Crystal record: SrGaBi2 (P4/mmm)

The starting structure is a calculated one from the Alexandria database (agm001206712).

How was it computed?
Our DFT code relaxed the cell in r2SCAN, with our DFT code's soft PAW datasets, plane waves to 500 eV, Gaussian smearing of 0.1 eV. A copy was also relaxed with the hybrid HSE06 (our DFT code) and PBEsol (VASP).

Computing times, on virtual CPUs of a shared AMD EPYC server
Method | k-points | One run
r2SCAN (our DFT code) | 8×8×7 | 29 s on 1 CPU
r2SCAN (VASP) | 8×8×7 | not given
PBEsol (VASP) | 8×8×7 | not given
r2SCAN+D3(BJ) (our DFT code) | 8×8×7 | 17 s on 1 CPU
mBEEF (VASP) | 8×8×7 | not given
HSE06 (our DFT code) | 7×7×6 | 30 s on 4 CPUs
One run is the wall time to compute the 4-atom cell from scratch, at fixed geometry with those k-points, plus any analysis of its bands, orbitals and charges, which differs between methods.

A machine-learned potential finds that this structure, once disturbed, distorts and gains at least 16 meV per atom. HSE06 tends to make a metal's bands too wide and its moments too large, so a GGA is often nearer to measurement. The density of states is a broadened average over interpolated bands, and can be 20% or more from the value at the Fermi level itself. The k-mesh alone can make changes of about 3% in the density of states, so its trend here is hardly resolved.

Where are the atoms?
data_SrGaBi2
_symmetry_space_group_name_H-M 'P4/mmm'
_symmetry_Int_Tables_number 123
_cell_length_a 4.901
_cell_length_b 4.901
_cell_length_c 4.954
_cell_angle_alpha 90
_cell_angle_beta 90
_cell_angle_gamma 90
loop_
_atom_site_label
_atom_site_fract_x
_atom_site_fract_y
_atom_site_fract_z
Ga1 0.5 0.5 0
Sr1 0 0 0
Bi1 0 0.5 0.5

What does the calculation predict?
Property | r2SCAN | HSE06 | PBEsol
Formation energy (eV/atom) | −0.415 | −0.416 | −0.435
Volume per atom (Å³) | 29.74 | 29.60 | 28.51
Bulk modulus (GPa) | n/a | 41 | 43
Density of states at E_F (states/eV per atom) | 0.34 | 0.28 | 0.35
Shear modulus (GPa) | n/a | 18 | 21

It has no band gap in r2SCAN, and the states at the Fermi level are mainly Bi p. It has none in HSE06 either.

What is known of its stability?
At 0 K, PBEsol finds it unstable, with imaginary vibration at the zone centre (down to 48i cm⁻¹).